Relaxed structures: LaYCu2S4

Biaxial strain was applied to LaYCu2S4 in the (11-20) plane. Positive strain is tensile. The atoms and the rest of the lattice relaxed, so that the only stress is the imposed one.

LaYCu2S4 (P-3m1), relaxed in WC (GPAW):
{"group": "P-3m1", "cell": {"a": 4.215, "c": 13.966}, "sites": [["Cu", "2d", "1/3", "2/3", 0.2556], ["La", "1a", 0, 0, 0], ["S", "2d", "1/3", "2/3", 0.1047], ["S", "2d", "1/3", "2/3", 0.4069], ["Y", "1b", 0, 0, 0.5]]}

LaYCu2S4 (P-3m1), relaxed in optB88-vdW (CP2K):
{"group": "P-3m1", "cell": {"a": 4.235, "c": 14.289}, "sites": [["Cu", "2d", "1/3", "2/3", 0.2564], ["La", "1a", 0, 0, 0], ["S", "2d", "1/3", "2/3", 0.1053], ["S", "2d", "1/3", "2/3", 0.4075], ["Y", "1b", 0, 0, 0.5]]}

LaYCu2S4 (P-3m1), -0.75% biaxial strain in the (11-20) plane, relaxed in r2SCAN (our DFT code):
{"group": "C2/m", "cell": {"a": 7.31, "b": 4.29, "c": 13.961, "beta": 90.0}, "sites": [["Cu", "4i", 0.1667, 0.5, 0.7444], ["La", "2a", 0, 0, 0], ["S", "4i", 0.1644, 0.5, 0.895], ["S", "4i", 0.1653, 0.5, 0.5935], ["Y", "2c", 0, 0, 0.5]]}

LaYCu2S4 (P-3m1), -0.75% biaxial strain in the (11-20) plane, relaxed in PBEsol (our DFT code):
{"group": "C2/m", "cell": {"a": 7.25, "b": 4.258, "c": 13.808, "beta": 90.0}, "sites": [["Cu", "4i", 0.1669, 0.5, 0.7446], ["La", "2a", 0, 0, 0], ["S", "4i", 0.1641, 0.5, 0.896], ["S", "4i", 0.165, 0.5, 0.5929], ["Y", "2c", 0, 0, 0.5]]}

LaYCu2S4 (P-3m1), -0.75% biaxial strain in the (11-20) plane, relaxed in optB88-vdW (CP2K):
{"group": "C2/m", "cell": {"a": 7.281, "b": 4.274, "c": 14.183, "beta": 90.0}, "sites": [["Cu", "4i", 0.1673, 0.5, 0.7436], ["La", "2a", 0, 0, 0], ["S", "4i", 0.1642, 0.5, 0.8952], ["S", "4i", 0.1652, 0.5, 0.592], ["Y", "2c", 0, 0, 0.5]]}

LaYCu2S4 (P-3m1), +0.75% biaxial strain in the (11-20) plane, relaxed in r2SCAN (our DFT code):
{"group": "C2/m", "cell": {"a": 7.421, "b": 4.216, "c": 14.172, "beta": 90.0}, "sites": [["Cu", "4i", 0.1668, 0.5, 0.7444], ["La", "2a", 0, 0, 0], ["S", "4i", 0.1679, 0.5, 0.5945], ["S", "4i", 0.1688, 0.5, 0.8939], ["Y", "2c", 0, 0, 0.5]]}

LaYCu2S4 (P-3m1), +0.75% biaxial strain in the (11-20) plane, relaxed in PBEsol (our DFT code):
{"group": "C2/m", "cell": {"a": 7.359, "b": 4.179, "c": 14.016, "beta": 90.0}, "sites": [["Cu", "4i", 0.1669, 0.5, 0.7446], ["La", "2a", 0, 0, 0], ["S", "4i", 0.1681, 0.5, 0.594], ["S", "4i", 0.169, 0.5, 0.8948], ["Y", "2c", 0, 0, 0.5]]}

LaYCu2S4 (P-3m1), +0.75% biaxial strain in the (11-20) plane, relaxed in optB88-vdW (CP2K):
{"group": "C2/m", "cell": {"a": 7.391, "b": 4.199, "c": 14.397, "beta": 90.0}, "sites": [["Cu", "4i", 0.1669, 0.5, 0.7436], ["La", "2a", 0, 0, 0], ["S", "4i", 0.168, 0.5, 0.5929], ["S", "4i", 0.1689, 0.5, 0.8942], ["Y", "2c", 0, 0, 0.5]]}

LaYCu2S4 (P-3m1), +1.5% biaxial strain in the (11-20) plane, relaxed in r2SCAN (our DFT code):
{"group": "C2/m", "cell": {"a": 7.476, "b": 4.183, "c": 14.278, "beta": 90.0}, "sites": [["Cu", "4i", 0.1673, 0.5, 0.7444], ["La", "2a", 0, 0, 0], ["S", "4i", 0.1689, 0.5, 0.595], ["S", "4i", 0.1707, 0.5, 0.8935], ["Y", "2c", 0, 0, 0.5]]}

LaYCu2S4 (P-3m1), +1.5% biaxial strain in the (11-20) plane, relaxed in PBEsol (our DFT code):
{"group": "C2/m", "cell": {"a": 7.414, "b": 4.142, "c": 14.121, "beta": 90.0}, "sites": [["Cu", "4i", 0.1674, 0.5, 0.7446], ["La", "2a", 0, 0, 0], ["S", "4i", 0.1694, 0.5, 0.5946], ["S", "4i", 0.1712, 0.5, 0.8943], ["Y", "2c", 0, 0, 0.5]]}

LaYCu2S4 (P-3m1), +1.5% biaxial strain in the (11-20) plane, relaxed in WC (GPAW):
{"group": "C2/m", "cell": {"a": 7.409, "b": 4.139, "c": 14.175, "beta": 90.0}, "sites": [["Cu", "4i", 0.1673, 0.5, 0.7444], ["La", "2a", 0, 0, 0], ["S", "4i", 0.1695, 0.5, 0.5942], ["S", "4i", 0.1712, 0.5, 0.8942], ["Y", "2c", 0, 0, 0.5]]}

LaYCu2S4 (P-3m1), +1.5% biaxial strain in the (11-20) plane, relaxed in optB88-vdW (CP2K):
{"group": "C2/m", "cell": {"a": 7.446, "b": 4.165, "c": 14.505, "beta": 90.0}, "sites": [["Cu", "4i", 0.1668, 0.5, 0.7436], ["La", "2a", 0, 0, 0], ["S", "4i", 0.1692, 0.5, 0.5933], ["S", "4i", 0.1709, 0.5, 0.8938], ["Y", "2c", 0, 0, 0.5]]}

LaYCu2S4 (P-3m1), +1.5% biaxial strain in the (11-20) plane, other dimensions held, relaxed in r2SCAN (our DFT code):
{"group": "C2/m", "cell": {"a": 7.476, "b": 4.252, "c": 14.278, "beta": 90.0}, "sites": [["Cu", "4i", 0.1669, 0.5, 0.7445], ["La", "2a", 0, 0, 0], ["S", "4i", 0.1677, 0.5, 0.5946], ["S", "4i", 0.1685, 0.5, 0.894], ["Y", "2c", 0, 0, 0.5]]}

LaYCu2S4 (P-3m1), +1.5% biaxial strain in the (11-20) plane, other dimensions held, relaxed in PBEsol (our DFT code):
{"group": "C2/m", "cell": {"a": 7.414, "b": 4.217, "c": 14.121, "beta": 90.0}, "sites": [["Cu", "4i", 0.167, 0.5, 0.7447], ["La", "2a", 0, 0, 0], ["S", "4i", 0.1678, 0.5, 0.5942], ["S", "4i", 0.1686, 0.5, 0.8948], ["Y", "2c", 0, 0, 0.5]]}

LaYCu2S4 (P-3m1), +1.5% biaxial strain in the (11-20) plane, other dimensions held, relaxed in optB88-vdW (CP2K):
{"group": "C2/m", "cell": {"a": 7.446, "b": 4.235, "c": 14.505, "beta": 90.0}, "sites": [["Cu", "4i", 0.1667, 0.5, 0.7437], ["La", "2a", 0, 0, 0], ["S", "4i", 0.1678, 0.5, 0.5929], ["S", "4i", 0.1686, 0.5, 0.8944], ["Y", "2c", 0, 0, 0.5]]}
